Orthorhombic Ga2OTeI2 from first principles

This crystal was derived from Cr2OSBr2 (Pmm2; itself made from CrSBr by substitution) by replacing Br by I, then replacing S by Te, then replacing Cr by Ga.

Structure relaxed by r2SCAN+rVV10 in the program VASP.

Computing times, on virtual CPUs of a shared Intel Xeon server
Method | k-points | One run
r2SCAN+rVV10 (VASP) | 11×7×5 | 2.5 min on 6 CPUs
r2SCAN (VASP) | 11×7×5 | 9.2 min on 1 CPU
HSE06 (VASP) | 6×4×3 | 5.3 min on 16 CPUs
One run is the wall time to compute the 6-atom cell from scratch, at fixed geometry with those k-points, plus any analysis of its bands, orbitals and charges, which differs between methods.

The cell's proportions changed by 32% as it relaxed. A machine-learned potential finds that this structure, once disturbed, distorts and gains at least 241 meV per atom. The formation energy's elemental references include the I2 molecule. The density of states is a broadened average over interpolated bands, and can be 20% or more from the value at the Fermi level itself.

data_Ga2OTeI2
_symmetry_space_group_name_H-M 'Pmm2'
_symmetry_Int_Tables_number 25
_cell_length_a 3.869
_cell_length_b 4.458
_cell_length_c 8.783
_cell_angle_alpha 90
_cell_angle_beta 90
_cell_angle_gamma 90
loop_
_atom_site_label
_atom_site_fract_x
_atom_site_fract_y
_atom_site_fract_z
O1 0 0 0.089
Te1 0.5 0.5 0.8521
Ga1 0.5 0 0.0179
Ga2 0 0.5 0.0948
I1 0 0 0.6304
I2 0.5 0.5 0.3158

Formation energy (eV/atom): r2SCAN+rVV10 gives −0.652
Volume per atom (Å³): r2SCAN+rVV10 gives 25.25
Density of states at E_F (states/eV per atom): r2SCAN+rVV10 gives 0.12

It has no band gap in r2SCAN+rVV10, and the states at the Fermi level are mainly I p and Te p.